Relaxed structures: YHf2N3

Superlattices of YHf2N3 and YHf2C3 were built with (11-20) interfaces. Each has n planes of N and then n of C, and n was varied. Indices refer to the conventional cell of the ordered crystal (P-3m1). Each stands free: its atoms and lattice relaxed, so the two kinds of layer share one in-plane lattice. The two pure crystals are given unstrained, in the same structure.

YHf2N3 (P-3m1), relaxed in PBEsol (VASP):
{"group": "P-3m1", "cell": {"a": 3.237, "c": 8.02}, "sites": [["Hf", "2d", "1/3", "2/3", 0.3381], ["N", "1b", 0, 0, 0.5], ["N", "2d", "1/3", "2/3", 0.8122], ["Y", "1a", 0, 0, 0]]}

Y2Hf4C3N3 (P2/m), 1 + 1 superlattice, relaxed in PBEsol (VASP):
{"group": "P2/m", "cell": {"a": 5.685, "b": 3.285, "c": 8.155, "beta": 90.05}, "sites": [["C", "1c", 0, 0, 0.5], ["C", "2m", 0.3347, 0, 0.1867], ["Hf", "2m", 0.3332, 0, 0.6634], ["Hf", "2n", 0.1672, 0.5, 0.3389], ["N", "1h", 0.5, 0.5, 0.5], ["N", "2n", 0.1682, 0.5, 0.8118], ["Y", "1a", 0, 0, 0], ["Y", "1e", 0.5, 0.5, 0]]}

Y2Hf4C3N3 (P2/c), 2 + 2 superlattice, relaxed in PBEsol (VASP):
{"group": "P2/c", "cell": {"a": 8.161, "b": 6.579, "c": 5.687, "beta": 90.16}, "sites": [["C", "2f", 0.5, 0.128, 0.25], ["C", "4g", 0.1864, 0.1287, 0.5829], ["Hf", "4g", 0.3374, 0.1232, 0.9175], ["Hf", "4g", 0.3377, 0.372, 0.4171], ["N", "2f", 0.5, 0.3781, 0.75], ["N", "4g", 0.1887, 0.3784, 0.0842], ["Y", "2e", 0, 0.1272, 0.25], ["Y", "2e", 0, 0.3775, 0.75]]}

YHf2C3 (P-3m1), relaxed in PBEsol (VASP):
{"group": "P-3m1", "cell": {"a": 3.333, "c": 8.267}, "sites": [["C", "1b", 0, 0, 0.5], ["C", "2d", "1/3", "2/3", 0.8113], ["Hf", "2d", "1/3", "2/3", 0.3388], ["Y", "1a", 0, 0, 0]]}
